Crystal record: Mn2CP2O2 (C2/m)

Mn2CP2O2 was derived from Mn2CN2O2 (P3m1) by replacing N by P.

The geometry is from rev-vdW-DF2 (VASP, 520 eV cutoff) under symmetry constraints. Single-point runs followed with r2SCAN+rVV10 (VASP) and mTASK (VASP).

Computing times, on virtual CPUs of a shared Intel Xeon server
Method | k-points | One run
rev-vdW-DF2 (VASP) | 10×6×4 | not given
r2SCAN+rVV10 (VASP) | 10×6×4 | not given
mTASK (VASP) | 10×6×4 | not given
HSE06 (VASP) | 6×3×2 | not given
PBEsol+DMFT (w2dynamics) | 12×12×4 | 5.7 min on 8 CPUs
One run is the wall time to compute the 14-atom cell from scratch, at fixed geometry with those k-points, plus any analysis of its bands, orbitals and charges, which differs between methods. DMFT's k-points and times are for primitive cells, which can have fewer atoms, and one run covers its bands and all the iterations of its loop.

A machine-learned potential finds that this structure, once disturbed, distorts and gains at least 71 meV per atom. The formation energy's elemental references include diamond-cubic C, antiferromagnetic fcc Mn and orthorhombic P. mTASK is a more strongly nonlocal form of the meta-GGA TASK, made for the gaps of low-dimensional materials. The density of states is a broadened average over interpolated bands, and can be 20% or more from the value at the Fermi level itself. Bulk Mn2CP2O2 was computed with one antiparallel order, which can lower its symmetry. At its relaxed geometry under rev-vdW-DF2, the parallel order ends about 170 meV per magnetic atom higher, and no other order was tried.

data_Mn2CP2O2
_symmetry_space_group_name_H-M 'C2/m'
_symmetry_Int_Tables_number 12
_cell_length_a 5.619
_cell_length_b 3.408
_cell_length_c 9.181
_cell_angle_alpha 90
_cell_angle_beta 90.72
_cell_angle_gamma 90
loop_
_atom_site_label
_atom_site_fract_x
_atom_site_fract_y
_atom_site_fract_z
C1 0 0 0.5
P1 0.0031 0 0.3226
O1 0.6783 0 0.09
Mn1 0.3432 0 0.1515

Property | Method and value
Formation energy (eV/atom) | rev-vdW-DF2 gives −0.420
Volume per atom (Å³) | rev-vdW-DF2 gives 12.55
Density of states within 0.4 eV of E_F (states/eV per atom) | rev-vdW-DF2 gives 0.43, r2SCAN+rVV10 gives 0.32, mTASK gives 0.27

It has no band gap in rev-vdW-DF2, and the states at the Fermi level are mainly Mn d. Dynamical mean-field theory (PBEsol+DMFT in w2dynamics; U = 6.8 eV and J = 0.76 eV on Mn d; a static U of 8 eV on O p and 2 eV on P p) describes the paramagnet at 600 K. Such results depend on U and J, and some true Mott insulators stay metals. The paramagnet is a bad metal, in which d electrons of Mn scatter too strongly to form quasiparticles, so it has no mass enhancement. It has unscreened d moments of up to 4.3 μB.